Relaxed structures: Ga2Al2N3P

One point defect at a time was put into Ga2Al2N3P: P-on-N antisite (site 2 of 2); Al-on-Ga antisite. The perfect cell has 32 atoms. Its lattice was held, and the atoms relaxed.

Ga2Al2N3P (Cmm2), relaxed in HSE06:
{"group": "Cmm2", "cell": {"a": 6.608, "b": 6.699, "c": 4.683}, "sites": [["Al", "4e", 0, 0.2739, 0.4771], ["Ga", "4d", 0.231, 0.5, 0.0206], ["N", "2b", 0, 0.5, 0.7365], ["N", "4c", 0.25, 0.25, 0.2618], ["P", "2a", 0, 0, 0.7446]]}

A neutral P-on-N antisite (site 2 of 2) in Ga2Al2N3P (Cmm2), 32-atom cell, relaxed in HSE06:
{"group": "Fmm2", "cell": {"a": 13.217, "b": 13.399, "c": 9.366}, "sites": [["Al", "8c", 0, 0.1129, 0.5103], ["Al", "8c", 0, 0.1295, 0.0354], ["Al", "16e", 0.247, 0.1388, 0.0089], ["Ga", "8d", 0.1148, 0, 0.2433], ["Ga", "8d", 0.1306, 0, 0.7158], ["Ga", "16e", 0.1369, 0.2463, 0.7428], ["N", "4a", 0, 0, 0.3834], ["N", "8b", 0.25, 0.25, 0.3813], ["N", "16e", 0.1276, 0.1287, 0.127], ["N", "16e", 0.1286, 0.1281, 0.6114], ["P", "4a", 0, 0, 0.8749], ["P", "8c", 0, 0.2483, 0.3762], ["P", "8d", 0.2496, 0, 0.3783]]}

A neutral P-on-N antisite (site 2 of 2) in Ga2Al2N3P (Cmm2), 32-atom cell, relaxed in PBEsol:
{"group": "Fmm2", "cell": {"a": 13.233, "b": 13.404, "c": 9.353}, "sites": [["Al", "8c", 0, 0.113, 0.0105], ["Al", "8c", 0, 0.1294, 0.5363], ["Al", "16e", 0.2468, 0.1389, 0.5092], ["Ga", "8d", 0.1148, 0, 0.7435], ["Ga", "8d", 0.1304, 0, 0.2151], ["Ga", "16e", 0.1371, 0.2463, 0.2428], ["N", "4a", 0, 0, 0.8833], ["N", "8b", 0.25, 0.25, 0.3811], ["N", "16e", 0.1279, 0.1285, 0.6274], ["N", "16e", 0.1285, 0.1282, 0.1111], ["P", "4a", 0, 0, 0.3747], ["P", "8c", 0, 0.2487, 0.8756], ["P", "8d", 0.25, 0, 0.3781]]}

A neutral P-on-N antisite (site 2 of 2) in Ga2Al2N3P (Cmm2), 32-atom cell, relaxed in r2SCAN:
{"group": "Fmm2", "cell": {"a": 13.223, "b": 13.394, "c": 9.363}, "sites": [["Al", "8c", 0, 0.113, 0.5105], ["Al", "8c", 0, 0.1295, 0.035], ["Al", "16e", 0.2471, 0.1386, 0.009], ["Ga", "8d", 0.1147, 0, 0.2434], ["Ga", "8d", 0.1303, 0, 0.7166], ["Ga", "16e", 0.1369, 0.2465, 0.743], ["N", "4a", 0, 0, 0.3838], ["N", "8b", 0.25, 0.25, 0.3817], ["N", "16e", 0.1276, 0.1287, 0.1265], ["N", "16e", 0.1285, 0.1281, 0.6115], ["P", "4a", 0, 0, 0.8748], ["P", "8c", 0, 0.2482, 0.3757], ["P", "8d", 0.2494, 0, 0.3777]]}

A neutral Al-on-Ga antisite in Ga2Al2N3P (Cmm2), 32-atom cell, relaxed in HSE06:
32
Lattice="0 6.6083 -4.6832 0 -6.6083 -4.6832 -6.6994 0 -4.6832" pbc="T T T"
Al -4.874 0.008 -11.592
N -5.027 -1.654 -10.596
N -5.076 1.657 -10.562
Ga -3.351 -1.526 -9.462
Ga -3.362 1.527 -9.461
P -3.353 -3.304 -8.167
P 0 -0.01 -8.176
P -3.347 3.304 -8.167
N -3.346 0.003 -8.128
Al -5.189 -3.303 -6.918
Al -1.511 -3.309 -6.925
Al -4.869 0 -6.921
Al -1.826 0.008 -6.909
Al -5.188 3.299 -6.925
Al -1.511 3.305 -6.918
N -1.681 -4.956 -5.909
N -5.021 -1.652 -5.91
N -1.672 -1.654 -5.913
N -5.019 1.652 -5.909
N -1.623 1.657 -5.879
N -1.679 4.956 -5.91
Ga 0 -4.833 -4.78
Ga 0 -1.773 -4.776
Ga -3.349 -1.526 -4.779
Ga -3.338 1.527 -4.778
Al 0 1.803 -4.79
Ga 0 4.824 -4.789
N 0 -3.306 -3.453
P 0 0.015 -3.496
N 0 3.258 -3.482
N -3.354 0.003 -3.444
Al -1.83 0 -2.238

A neutral Al-on-Ga antisite in Ga2Al2N3P (Cmm2), 32-atom cell, relaxed in PBEsol:
32
Lattice="0 6.6164 -4.6767 0 -6.6164 -4.6767 -6.7019 0 -4.6767" pbc="T T T"
Al -4.874 0.01 -11.574
N -5.028 -1.654 -10.581
N -5.078 1.658 -10.548
Ga -3.352 -1.525 -9.449
Ga -3.363 1.526 -9.449
P -3.353 -3.308 -8.161
P 0 -0.011 -8.169
P -3.349 3.308 -8.161
N -3.347 0.003 -8.118
Al -5.19 -3.308 -6.906
Al -1.51 -3.312 -6.911
Al -4.87 -0.001 -6.908
Al -1.828 0.01 -6.897
Al -5.192 3.305 -6.911
Al -1.512 3.309 -6.906
N -1.682 -4.962 -5.901
N -5.021 -1.655 -5.902
N -1.673 -1.654 -5.905
N -5.02 1.654 -5.901
N -1.624 1.658 -5.872
N -1.681 4.962 -5.902
Ga 0 -4.838 -4.774
Ga 0 -1.779 -4.769
Ga -3.35 -1.525 -4.772
Ga -3.339 1.526 -4.772
Al 0 1.809 -4.783
Ga 0 4.826 -4.783
N 0 -3.311 -3.45
P 0 0.011 -3.493
N 0 3.263 -3.474
N -3.355 0.003 -3.441
Al -1.832 -0.001 -2.231

A neutral Al-on-Ga antisite in Ga2Al2N3P (Cmm2), 32-atom cell, relaxed in r2SCAN:
32
Lattice="0 6.6116 -4.6817 0 -6.6116 -4.6817 -6.6969 0 -4.6817" pbc="T T T"
Al -4.874 0.01 -11.588
N -5.025 -1.654 -10.595
N -5.076 1.658 -10.56
Ga -3.35 -1.525 -9.457
Ga -3.36 1.527 -9.457
P -3.351 -3.306 -8.171
P 0 -0.01 -8.179
P -3.346 3.306 -8.171
N -3.345 0.003 -8.121
Al -5.184 -3.305 -6.915
Al -1.512 -3.31 -6.921
Al -4.869 -0.001 -6.917
Al -1.823 0.01 -6.906
Al -5.185 3.302 -6.921
Al -1.513 3.307 -6.915
N -1.68 -4.959 -5.909
N -5.018 -1.653 -5.91
N -1.672 -1.654 -5.914
N -5.017 1.653 -5.909
N -1.621 1.658 -5.879
N -1.679 4.958 -5.91
Ga 0 -4.835 -4.777
Ga 0 -1.776 -4.772
Ga -3.347 -1.525 -4.775
Ga -3.337 1.527 -4.775
Al 0 1.805 -4.786
Ga 0 4.826 -4.786
P 0 0.011 -3.498
N 0 3.258 -3.477
N 0 -3.309 -3.449
N -3.352 0.003 -3.44
Al -1.828 -0.001 -2.235
